Relaxed structures: C2H8FN4O4P

A uniaxial stress strained C2H8FN4O4P along [001]. Positive strain is tensile. The atoms and the rest of the lattice relaxed, so that the only stress is the imposed one.

C2H8FN4O4P (Cc), relaxed in HSE06+D3 (VASP):
{"group": "Cc", "cell": {"a": 6.554, "b": 6.968, "c": 16.271, "beta": 97.36}, "sites": [["C", "4a", 0.1814, 0.4722, 0.0113], ["C", "4a", 0.4354, 0.4404, 0.4218], ["F", "4a", 0.2501, 0.3751, 0.7239], ["H", "4a", 0.1046, 0.1631, 0.8387], ["H", "4a", 0.1158, 0.4155, 0.3956], ["H", "4a", 0.2227, 0.0489, 0.1931], ["H", "4a", 0.2731, 0.3613, 0.1244], ["H", "4a", 0.3393, 0.2989, 0.3119], ["H", "4a", 0.3717, 0.0125, 0.9747], ["H", "4a", 0.4374, 0.0576, 0.5754], ["H", "4a", 0.469, 0.4151, 0.0616], ["N", "4a", 0.2351, 0.462, 0.4386], ["N", "4a", 0.3198, 0.4115, 0.0716], ["N", "4a", 0.4581, 0.3484, 0.352], ["N", "4a", 0.4845, 0.0283, 0.5198], ["O", "4a", 0.0831, 0.0012, 0.4698], ["O", "4a", 0.1072, 0.2258, 0.2139], ["O", "4a", 0.3113, 0.0573, 0.6737], ["O", "4a", 0.4031, 0.1417, 0.8258], ["P", "4a", 0.4089, 0.2057, 0.7392]]}

C2H8FN4O4P (Cc), relaxed in rVV10 (our DFT code):
{"group": "Cc", "cell": {"a": 6.626, "b": 7.006, "c": 16.247, "beta": 98.0}, "sites": [["C", "4a", 0.1838, 0.4688, 0.0117], ["C", "4a", 0.4378, 0.4409, 0.4221], ["F", "4a", 0.249, 0.3847, 0.7234], ["H", "4a", 0.1045, 0.1648, 0.8382], ["H", "4a", 0.1173, 0.4158, 0.3952], ["H", "4a", 0.2179, 0.0439, 0.1914], ["H", "4a", 0.2745, 0.3578, 0.1265], ["H", "4a", 0.3379, 0.2994, 0.3104], ["H", "4a", 0.3743, 0.0109, 0.9733], ["H", "4a", 0.4386, 0.0606, 0.5752], ["H", "4a", 0.4721, 0.4107, 0.0645], ["N", "4a", 0.2372, 0.464, 0.4385], ["N", "4a", 0.3224, 0.4067, 0.0733], ["N", "4a", 0.4584, 0.3465, 0.3517], ["N", "4a", 0.4866, 0.0325, 0.5192], ["O", "4a", 0.0862, 0.0022, 0.4708], ["O", "4a", 0.1079, 0.2263, 0.2148], ["O", "4a", 0.3028, 0.0631, 0.6705], ["O", "4a", 0.3966, 0.142, 0.8267], ["P", "4a", 0.406, 0.209, 0.7392]]}

C2H8FN4O4P (Cc), relaxed in r2SCAN+D3(BJ) (our DFT code):
{"group": "Cc", "cell": {"a": 6.606, "b": 6.916, "c": 16.072, "beta": 98.11}, "sites": [["C", "4a", 0.1852, 0.4686, 0.0115], ["C", "4a", 0.4386, 0.4415, 0.4223], ["F", "4a", 0.2461, 0.3804, 0.7248], ["H", "4a", 0.1035, 0.166, 0.8383], ["H", "4a", 0.1196, 0.4164, 0.3946], ["H", "4a", 0.2153, 0.045, 0.1917], ["H", "4a", 0.274, 0.3574, 0.1266], ["H", "4a", 0.3382, 0.2977, 0.3111], ["H", "4a", 0.3789, 0.0118, 0.9719], ["H", "4a", 0.44, 0.0619, 0.5741], ["H", "4a", 0.4713, 0.4106, 0.065], ["N", "4a", 0.2388, 0.4645, 0.4383], ["N", "4a", 0.3225, 0.4073, 0.0736], ["N", "4a", 0.4585, 0.3471, 0.3515], ["N", "4a", 0.4886, 0.0327, 0.5184], ["O", "4a", 0.0859, 0.0025, 0.4712], ["O", "4a", 0.1013, 0.2242, 0.214], ["O", "4a", 0.3028, 0.0607, 0.6714], ["O", "4a", 0.3992, 0.1402, 0.827], ["P", "4a", 0.4036, 0.208, 0.7394]]}

C2H8FN4O4P (Cc), relaxed in r2SCAN+rVV10 (our DFT code):
{"group": "Cc", "cell": {"a": 6.617, "b": 6.866, "c": 15.978, "beta": 98.65}, "sites": [["C", "4a", 0.1878, 0.4657, 0.0118], ["C", "4a", 0.4398, 0.4446, 0.4223], ["F", "4a", 0.2408, 0.3812, 0.7246], ["H", "4a", 0.1033, 0.1657, 0.8382], ["H", "4a", 0.1205, 0.418, 0.3942], ["H", "4a", 0.2098, 0.045, 0.1904], ["H", "4a", 0.2778, 0.3542, 0.128], ["H", "4a", 0.3376, 0.2955, 0.3112], ["H", "4a", 0.3814, 0.01, 0.9713], ["H", "4a", 0.443, 0.0642, 0.5744], ["H", "4a", 0.4746, 0.4057, 0.0661], ["N", "4a", 0.2404, 0.4674, 0.4381], ["N", "4a", 0.3258, 0.4039, 0.0746], ["N", "4a", 0.4585, 0.3481, 0.3513], ["N", "4a", 0.4914, 0.0348, 0.5185], ["O", "4a", 0.0876, 0.0077, 0.4712], ["O", "4a", 0.0965, 0.2223, 0.214], ["O", "4a", 0.2987, 0.0605, 0.6701], ["O", "4a", 0.3968, 0.1388, 0.8272], ["P", "4a", 0.3995, 0.2084, 0.7391]]}

C2H8FN4O4P (Cc), -0.5% uniaxial strain along [001], relaxed in HSE06+D3 (VASP):
{"group": "Cc", "cell": {"a": 6.557, "b": 6.969, "c": 16.253, "beta": 97.19}, "sites": [["C", "4a", 0.1807, 0.4736, 0.0112], ["C", "4a", 0.4354, 0.4384, 0.4219], ["F", "4a", 0.2512, 0.3759, 0.7244], ["H", "4a", 0.1051, 0.1653, 0.8388], ["H", "4a", 0.1161, 0.414, 0.3954], ["H", "4a", 0.2235, 0.048, 0.1931], ["H", "4a", 0.2716, 0.3625, 0.1244], ["H", "4a", 0.34, 0.2974, 0.3118], ["H", "4a", 0.3716, 0.0139, 0.9745], ["H", "4a", 0.4361, 0.057, 0.5751], ["H", "4a", 0.4679, 0.417, 0.0616], ["N", "4a", 0.235, 0.4602, 0.4386], ["N", "4a", 0.3187, 0.4129, 0.0716], ["N", "4a", 0.4586, 0.3467, 0.3519], ["N", "4a", 0.4838, 0.0273, 0.5196], ["O", "4a", 0.0828, 0.0012, 0.9699], ["O", "4a", 0.1079, 0.2251, 0.2138], ["O", "4a", 0.3121, 0.0583, 0.6738], ["O", "4a", 0.4039, 0.1422, 0.8259], ["P", "4a", 0.4098, 0.2065, 0.7393]]}

C2H8FN4O4P (Cc), -0.5% uniaxial strain along [001], relaxed in rVV10 (our DFT code):
{"group": "Cc", "cell": {"a": 6.633, "b": 7.015, "c": 16.166, "beta": 97.95}, "sites": [["C", "4a", 0.1838, 0.4697, 0.0116], ["C", "4a", 0.4383, 0.4376, 0.4223], ["F", "4a", 0.2489, 0.3888, 0.724], ["H", "4a", 0.1054, 0.1696, 0.8384], ["H", "4a", 0.1183, 0.4116, 0.3953], ["H", "4a", 0.2172, 0.0389, 0.1913], ["H", "4a", 0.2731, 0.3542, 0.1262], ["H", "4a", 0.3391, 0.2943, 0.3106], ["H", "4a", 0.375, 0.0136, 0.973], ["H", "4a", 0.4379, 0.0619, 0.5749], ["H", "4a", 0.4712, 0.4092, 0.0644], ["N", "4a", 0.2378, 0.4607, 0.4386], ["N", "4a", 0.3215, 0.405, 0.0731], ["N", "4a", 0.4593, 0.3421, 0.3518], ["N", "4a", 0.4866, 0.0313, 0.519], ["O", "4a", 0.0863, 0.0003, 0.9711], ["O", "4a", 0.1071, 0.2219, 0.2144], ["O", "4a", 0.3018, 0.0682, 0.6702], ["O", "4a", 0.3972, 0.1456, 0.8272], ["P", "4a", 0.4058, 0.2134, 0.7393]]}

C2H8FN4O4P (Cc), -0.5% uniaxial strain along [001], relaxed in r2SCAN+D3(BJ) (our DFT code):
{"group": "Cc", "cell": {"a": 6.611, "b": 6.923, "c": 16.004, "beta": 98.19}, "sites": [["C", "4a", 0.1856, 0.4691, 0.0114], ["C", "4a", 0.439, 0.4387, 0.4225], ["F", "4a", 0.245, 0.3838, 0.7249], ["H", "4a", 0.1037, 0.1704, 0.8385], ["H", "4a", 0.1202, 0.4126, 0.3948], ["H", "4a", 0.2144, 0.0409, 0.1916], ["H", "4a", 0.2741, 0.3539, 0.1263], ["H", "4a", 0.3385, 0.2934, 0.3111], ["H", "4a", 0.3797, 0.0142, 0.9718], ["H", "4a", 0.4403, 0.0629, 0.5739], ["H", "4a", 0.4714, 0.4089, 0.0649], ["N", "4a", 0.2394, 0.4618, 0.4384], ["N", "4a", 0.3226, 0.4052, 0.0734], ["N", "4a", 0.4588, 0.3434, 0.3516], ["N", "4a", 0.4892, 0.0317, 0.5183], ["O", "4a", 0.0862, 0.0004, 0.4714], ["O", "4a", 0.1001, 0.2201, 0.2138], ["O", "4a", 0.3018, 0.0646, 0.6712], ["O", "4a", 0.399, 0.1441, 0.8274], ["P", "4a", 0.4028, 0.212, 0.7394]]}

C2H8FN4O4P (Cc), -0.5% uniaxial strain along [001], relaxed in r2SCAN+rVV10 (our DFT code):
{"group": "Cc", "cell": {"a": 6.621, "b": 6.879, "c": 15.893, "beta": 98.84}, "sites": [["C", "4a", 0.1887, 0.4652, 0.0119], ["C", "4a", 0.4401, 0.4431, 0.4223], ["F", "4a", 0.2387, 0.3831, 0.724], ["H", "4a", 0.1029, 0.1689, 0.8382], ["H", "4a", 0.1208, 0.4152, 0.3943], ["H", "4a", 0.2085, 0.0423, 0.1904], ["H", "4a", 0.2793, 0.3502, 0.128], ["H", "4a", 0.3371, 0.2926, 0.311], ["H", "4a", 0.3826, 0.0114, 0.9713], ["H", "4a", 0.4444, 0.0656, 0.5746], ["H", "4a", 0.4756, 0.4033, 0.0661], ["N", "4a", 0.2409, 0.4659, 0.4381], ["N", "4a", 0.3269, 0.4011, 0.0746], ["N", "4a", 0.4582, 0.3459, 0.3511], ["N", "4a", 0.4926, 0.0348, 0.5186], ["O", "4a", 0.0881, 0.0067, 0.4713], ["O", "4a", 0.0947, 0.2194, 0.2138], ["O", "4a", 0.2976, 0.0626, 0.67], ["O", "4a", 0.3961, 0.1428, 0.8278], ["P", "4a", 0.3981, 0.2113, 0.739]]}

C2H8FN4O4P (Cc), -1% uniaxial strain along [001], relaxed in HSE06+D3 (VASP):
{"group": "Cc", "cell": {"a": 6.573, "b": 6.979, "c": 16.172, "beta": 97.14}, "sites": [["C", "4a", 0.1801, 0.4725, 0.011], ["C", "4a", 0.4358, 0.4377, 0.4222], ["F", "4a", 0.2517, 0.3775, 0.7245], ["H", "4a", 0.1063, 0.1672, 0.8392], ["H", "4a", 0.1177, 0.4118, 0.3953], ["H", "4a", 0.2241, 0.0455, 0.1933], ["H", "4a", 0.2681, 0.3579, 0.1241], ["H", "4a", 0.3418, 0.2963, 0.3117], ["H", "4a", 0.3728, 0.0153, 0.9735], ["H", "4a", 0.4347, 0.0583, 0.5744], ["H", "4a", 0.4656, 0.4142, 0.062], ["N", "4a", 0.2357, 0.4595, 0.4386], ["N", "4a", 0.3164, 0.4098, 0.0715], ["N", "4a", 0.4599, 0.3455, 0.3521], ["N", "4a", 0.4834, 0.0278, 0.5189], ["O", "4a", 0.0824, 0.0017, 0.9706], ["O", "4a", 0.1078, 0.223, 0.2137], ["O", "4a", 0.3129, 0.0602, 0.6739], ["O", "4a", 0.4044, 0.1446, 0.8266], ["P", "4a", 0.4103, 0.2086, 0.7396]]}

C2H8FN4O4P (Cc), -1% uniaxial strain along [001], relaxed in rVV10 (our DFT code):
{"group": "Cc", "cell": {"a": 6.647, "b": 7.027, "c": 16.085, "beta": 97.98}, "sites": [["C", "4a", 0.1836, 0.4693, 0.0114], ["C", "4a", 0.4388, 0.4369, 0.4225], ["F", "4a", 0.2479, 0.3889, 0.7237], ["H", "4a", 0.1061, 0.1712, 0.8386], ["H", "4a", 0.1196, 0.4096, 0.3952], ["H", "4a", 0.2174, 0.0374, 0.1915], ["H", "4a", 0.271, 0.3509, 0.126], ["H", "4a", 0.3403, 0.2939, 0.3102], ["H", "4a", 0.3765, 0.0146, 0.972], ["H", "4a", 0.437, 0.0616, 0.5744], ["H", "4a", 0.4698, 0.4076, 0.0648], ["N", "4a", 0.2385, 0.46, 0.4385], ["N", "4a", 0.3202, 0.4031, 0.0731], ["N", "4a", 0.4602, 0.3416, 0.3517], ["N", "4a", 0.4867, 0.0312, 0.5185], ["O", "4a", 0.0861, 0.0013, 0.9717], ["O", "4a", 0.1063, 0.2203, 0.2146], ["O", "4a", 0.3032, 0.0683, 0.6704], ["O", "4a", 0.397, 0.1481, 0.8281], ["P", "4a", 0.4057, 0.2147, 0.7396]]}

C2H8FN4O4P (Cc), -1% uniaxial strain along [001], relaxed in r2SCAN+D3(BJ) (our DFT code):
{"group": "Cc", "cell": {"a": 6.618, "b": 6.936, "c": 15.924, "beta": 98.36}, "sites": [["C", "4a", 0.1863, 0.4681, 0.0115], ["C", "4a", 0.4395, 0.4387, 0.4225], ["F", "4a", 0.2437, 0.384, 0.7244], ["H", "4a", 0.1037, 0.1706, 0.8383], ["H", "4a", 0.1207, 0.4116, 0.3948], ["H", "4a", 0.2131, 0.0403, 0.1916], ["H", "4a", 0.2747, 0.3509, 0.1266], ["H", "4a", 0.3385, 0.2941, 0.3105], ["H", "4a", 0.3809, 0.0145, 0.9716], ["H", "4a", 0.4412, 0.064, 0.5741], ["H", "4a", 0.472, 0.407, 0.0653], ["N", "4a", 0.24, 0.4617, 0.4384], ["N", "4a", 0.3232, 0.4027, 0.0736], ["N", "4a", 0.4589, 0.3429, 0.3515], ["N", "4a", 0.4901, 0.0323, 0.5183], ["O", "4a", 0.0866, 0.0003, 0.4717], ["O", "4a", 0.0984, 0.2199, 0.2135], ["O", "4a", 0.3003, 0.0649, 0.671], ["O", "4a", 0.3982, 0.1457, 0.828], ["P", "4a", 0.4016, 0.2126, 0.7394]]}

C2H8FN4O4P (Cc), -1% uniaxial strain along [001], relaxed in r2SCAN+rVV10 (our DFT code):
{"group": "Cc", "cell": {"a": 6.628, "b": 6.895, "c": 15.814, "beta": 98.91}, "sites": [["C", "4a", 0.1891, 0.4666, 0.0119], ["C", "4a", 0.4403, 0.4395, 0.4224], ["F", "4a", 0.2381, 0.385, 0.7236], ["H", "4a", 0.1027, 0.1718, 0.8379], ["H", "4a", 0.1213, 0.4112, 0.3944], ["H", "4a", 0.2081, 0.0402, 0.1906], ["H", "4a", 0.2794, 0.3478, 0.1278], ["H", "4a", 0.3368, 0.2915, 0.31], ["H", "4a", 0.3836, 0.0146, 0.9713], ["H", "4a", 0.4449, 0.0655, 0.5747], ["H", "4a", 0.4757, 0.4033, 0.0662], ["N", "4a", 0.2414, 0.4624, 0.4383], ["N", "4a", 0.3271, 0.3997, 0.0744], ["N", "4a", 0.4582, 0.3424, 0.3509], ["N", "4a", 0.4932, 0.033, 0.5187], ["O", "4a", 0.0885, 0.0022, 0.472], ["O", "4a", 0.0937, 0.2177, 0.2137], ["O", "4a", 0.2968, 0.0644, 0.6701], ["O", "4a", 0.3955, 0.1463, 0.8285], ["P", "4a", 0.3974, 0.2135, 0.7391]]}

C2H8FN4O4P (Cc), -1.5% uniaxial strain along [001], relaxed in HSE06+D3 (VASP):
{"group": "Cc", "cell": {"a": 6.578, "b": 6.997, "c": 16.09, "beta": 97.23}, "sites": [["C", "4a", 0.1806, 0.472, 0.011], ["C", "4a", 0.4364, 0.436, 0.4223], ["F", "4a", 0.2507, 0.3797, 0.7245], ["H", "4a", 0.1064, 0.1702, 0.8393], ["H", "4a", 0.118, 0.4098, 0.3954], ["H", "4a", 0.2231, 0.0421, 0.193], ["H", "4a", 0.2683, 0.3546, 0.1241], ["H", "4a", 0.342, 0.2934, 0.3117], ["H", "4a", 0.3736, 0.0164, 0.9735], ["H", "4a", 0.4348, 0.0599, 0.5744], ["H", "4a", 0.4659, 0.4121, 0.0621], ["N", "4a", 0.2362, 0.4583, 0.4386], ["N", "4a", 0.3167, 0.4072, 0.0715], ["N", "4a", 0.4601, 0.3431, 0.3521], ["N", "4a", 0.484, 0.028, 0.5189], ["O", "4a", 0.0827, 0.0026, 0.9708], ["O", "4a", 0.1064, 0.22, 0.2133], ["O", "4a", 0.3118, 0.0634, 0.6736], ["O", "4a", 0.4044, 0.1475, 0.8269], ["P", "4a", 0.4096, 0.2116, 0.7395]]}

C2H8FN4O4P (Cc), -1.5% uniaxial strain along [001], relaxed in r2SCAN+D3(BJ) (our DFT code):
{"group": "Cc", "cell": {"a": 6.627, "b": 6.947, "c": 15.844, "beta": 98.44}, "sites": [["C", "4a", 0.1867, 0.4679, 0.0115], ["C", "4a", 0.4398, 0.4374, 0.4227], ["F", "4a", 0.2427, 0.3856, 0.7242], ["H", "4a", 0.104, 0.1731, 0.8385], ["H", "4a", 0.1215, 0.4091, 0.3948], ["H", "4a", 0.2124, 0.0378, 0.1915], ["H", "4a", 0.2743, 0.3475, 0.1265], ["H", "4a", 0.3389, 0.2918, 0.3103], ["H", "4a", 0.3819, 0.0159, 0.9713], ["H", "4a", 0.4413, 0.0646, 0.574], ["H", "4a", 0.4718, 0.4051, 0.0654], ["N", "4a", 0.2406, 0.4603, 0.4384], ["N", "4a", 0.3231, 0.4005, 0.0736], ["N", "4a", 0.4593, 0.3411, 0.3514], ["N", "4a", 0.4906, 0.0319, 0.5182], ["O", "4a", 0.0868, 0.0005, 0.9721], ["O", "4a", 0.0973, 0.2176, 0.2133], ["O", "4a", 0.2998, 0.0667, 0.6709], ["O", "4a", 0.3981, 0.1485, 0.8285], ["P", "4a", 0.4009, 0.2149, 0.7394]]}

C2H8FN4O4P (Cc), -1.5% uniaxial strain along [001], relaxed in r2SCAN+rVV10 (our DFT code):
{"group": "Cc", "cell": {"a": 6.636, "b": 6.907, "c": 15.734, "beta": 99.0}, "sites": [["C", "4a", 0.1894, 0.4662, 0.0119], ["C", "4a", 0.4407, 0.4379, 0.4226], ["F", "4a", 0.2372, 0.3874, 0.7235], ["H", "4a", 0.103, 0.1751, 0.8381], ["H", "4a", 0.122, 0.4083, 0.3946], ["H", "4a", 0.2075, 0.0367, 0.1905], ["H", "4a", 0.2787, 0.3436, 0.1276], ["H", "4a", 0.3373, 0.2884, 0.3101], ["H", "4a", 0.3845, 0.016, 0.9711], ["H", "4a", 0.445, 0.0667, 0.5746], ["H", "4a", 0.4753, 0.4008, 0.0662], ["N", "4a", 0.2419, 0.4609, 0.4383], ["N", "4a", 0.3268, 0.397, 0.0743], ["N", "4a", 0.4585, 0.3401, 0.3509], ["N", "4a", 0.4936, 0.0329, 0.5185], ["O", "4a", 0.0885, 0.0015, 0.4722], ["O", "4a", 0.0928, 0.2145, 0.2134], ["O", "4a", 0.2965, 0.0673, 0.67], ["O", "4a", 0.3956, 0.1499, 0.829], ["P", "4a", 0.3969, 0.2167, 0.7392]]}

C2H8FN4O4P (Cc), -1.5% uniaxial strain along [001], other dimensions held, relaxed in HSE06+D3 (VASP):
{"group": "Cc", "cell": {"a": 6.555, "b": 6.954, "c": 16.092, "beta": 97.02}, "sites": [["C", "4a", 0.1804, 0.4735, 0.011], ["C", "4a", 0.4363, 0.4323, 0.4221], ["F", "4a", 0.2508, 0.3878, 0.7254], ["H", "4a", 0.1072, 0.1756, 0.8393], ["H", "4a", 0.1173, 0.4054, 0.3958], ["H", "4a", 0.2225, 0.0365, 0.1929], ["H", "4a", 0.2694, 0.3522, 0.1233], ["H", "4a", 0.3421, 0.2864, 0.3121], ["H", "4a", 0.3722, 0.0177, 0.9743], ["H", "4a", 0.4346, 0.0615, 0.5748], ["H", "4a", 0.4666, 0.4117, 0.0609], ["N", "4a", 0.2358, 0.4545, 0.4388], ["N", "4a", 0.3173, 0.407, 0.0708], ["N", "4a", 0.4604, 0.3373, 0.3522], ["N", "4a", 0.4834, 0.027, 0.5194], ["O", "4a", 0.0831, 0.005, 0.9701], ["O", "4a", 0.1074, 0.2132, 0.2135], ["O", "4a", 0.3111, 0.0703, 0.6734], ["O", "4a", 0.4044, 0.1524, 0.8269], ["P", "4a", 0.4095, 0.218, 0.7396]]}

C2H8FN4O4P (Cc), -1.5% uniaxial strain along [001], other dimensions held, relaxed in rVV10 (our DFT code):
{"group": "Cc", "cell": {"a": 6.624, "b": 7.005, "c": 16.005, "beta": 97.89}, "sites": [["C", "4a", 0.1848, 0.4676, 0.0117], ["C", "4a", 0.4393, 0.4351, 0.4221], ["F", "4a", 0.2465, 0.3956, 0.7248], ["H", "4a", 0.1064, 0.1767, 0.8384], ["H", "4a", 0.1191, 0.4077, 0.3955], ["H", "4a", 0.2141, 0.0323, 0.1908], ["H", "4a", 0.274, 0.3463, 0.1261], ["H", "4a", 0.3396, 0.2871, 0.3106], ["H", "4a", 0.3761, 0.0137, 0.9732], ["H", "4a", 0.4384, 0.0666, 0.5754], ["H", "4a", 0.4725, 0.4043, 0.0642], ["N", "4a", 0.2388, 0.4591, 0.4386], ["N", "4a", 0.3226, 0.3996, 0.0729], ["N", "4a", 0.4601, 0.3364, 0.3517], ["N", "4a", 0.4876, 0.0333, 0.5193], ["O", "4a", 0.0876, 0.0009, 0.9707], ["O", "4a", 0.1049, 0.2151, 0.2136], ["O", "4a", 0.2985, 0.0755, 0.6696], ["O", "4a", 0.3969, 0.1512, 0.828], ["P", "4a", 0.4039, 0.22, 0.7394]]}

C2H8FN4O4P (Cc), -1.5% uniaxial strain along [001], other dimensions held, relaxed in r2SCAN+D3(BJ) (our DFT code):
{"group": "Cc", "cell": {"a": 6.612, "b": 6.906, "c": 15.845, "beta": 98.06}, "sites": [["C", "4a", 0.186, 0.4685, 0.0114], ["C", "4a", 0.4401, 0.4354, 0.4224], ["F", "4a", 0.2432, 0.3912, 0.7256], ["H", "4a", 0.1055, 0.1774, 0.8386], ["H", "4a", 0.1216, 0.4071, 0.395], ["H", "4a", 0.2119, 0.0337, 0.1912], ["H", "4a", 0.2732, 0.346, 0.126], ["H", "4a", 0.3403, 0.2853, 0.3113], ["H", "4a", 0.3811, 0.0166, 0.9717], ["H", "4a", 0.4399, 0.0659, 0.5742], ["H", "4a", 0.4711, 0.404, 0.0646], ["N", "4a", 0.2405, 0.4586, 0.4384], ["N", "4a", 0.3223, 0.4003, 0.0732], ["N", "4a", 0.4603, 0.3375, 0.3515], ["N", "4a", 0.4897, 0.0314, 0.5185], ["O", "4a", 0.0868, 0.0007, 0.9713], ["O", "4a", 0.0982, 0.2124, 0.2133], ["O", "4a", 0.2999, 0.072, 0.6707], ["O", "4a", 0.3987, 0.1505, 0.8284], ["P", "4a", 0.4014, 0.2192, 0.7395]]}

C2H8FN4O4P (Cc), -1.5% uniaxial strain along [001], other dimensions held, relaxed in r2SCAN+rVV10 (our DFT code):
{"group": "Cc", "cell": {"a": 6.614, "b": 6.869, "c": 15.734, "beta": 98.62}, "sites": [["C", "4a", 0.1891, 0.4664, 0.0119], ["C", "4a", 0.4411, 0.4369, 0.4222], ["F", "4a", 0.2377, 0.3916, 0.7251], ["H", "4a", 0.1046, 0.1788, 0.8382], ["H", "4a", 0.1218, 0.4077, 0.3947], ["H", "4a", 0.2062, 0.0343, 0.19], ["H", "4a", 0.2785, 0.3435, 0.1275], ["H", "4a", 0.3384, 0.2825, 0.311], ["H", "4a", 0.3833, 0.0155, 0.9717], ["H", "4a", 0.4438, 0.0679, 0.5751], ["H", "4a", 0.4755, 0.4005, 0.0655], ["N", "4a", 0.2418, 0.4604, 0.4383], ["N", "4a", 0.3268, 0.3977, 0.0742], ["N", "4a", 0.4595, 0.3372, 0.3509], ["N", "4a", 0.4929, 0.0331, 0.519], ["O", "4a", 0.089, 0.0022, 0.4711], ["O", "4a", 0.0935, 0.2115, 0.2131], ["O", "4a", 0.295, 0.0716, 0.6694], ["O", "4a", 0.3961, 0.1496, 0.8287], ["P", "4a", 0.397, 0.2193, 0.7391]]}
